Relaxed structures: Ca4Al6O12S

One point defect at a time was put into Ca4Al6O12S: Al vacancy; Ca vacancy. The perfect cell has 46 atoms. Its lattice was held, and the atoms relaxed.

A neutral Al vacancy in Ca4Al6O12S (I-43m), 46-atom cell, spin-polarized, relaxed in PBE (VASP):
{"group": "P-4", "cell": {"a": 9.096, "c": 9.096}, "sites": [["Al", "1a", 0, 0, 0], ["Al", "1c", 0.5, 0.5, 0], ["Al", "1d", 0.5, 0.5, 0.5], ["Al", "4h", 0.0128, 0.7489, 0.7478], ["Al", "4h", 0.2538, 0.4826, 0.7474], ["Ca", "4h", 0.1563, 0.6976, 0.4364], ["Ca", "4h", 0.1912, 0.3288, 0.0731], ["O", "4h", 0.0549, 0.1929, 0.571], ["O", "4h", 0.0854, 0.8656, 0.8858], ["O", "4h", 0.1427, 0.3403, 0.8236], ["O", "4h", 0.1569, 0.6367, 0.6818], ["O", "4h", 0.3432, 0.557, 0.9036], ["O", "4h", 0.3658, 0.4062, 0.6089], ["S", "2g", 0, 0.5, 0.246]]}
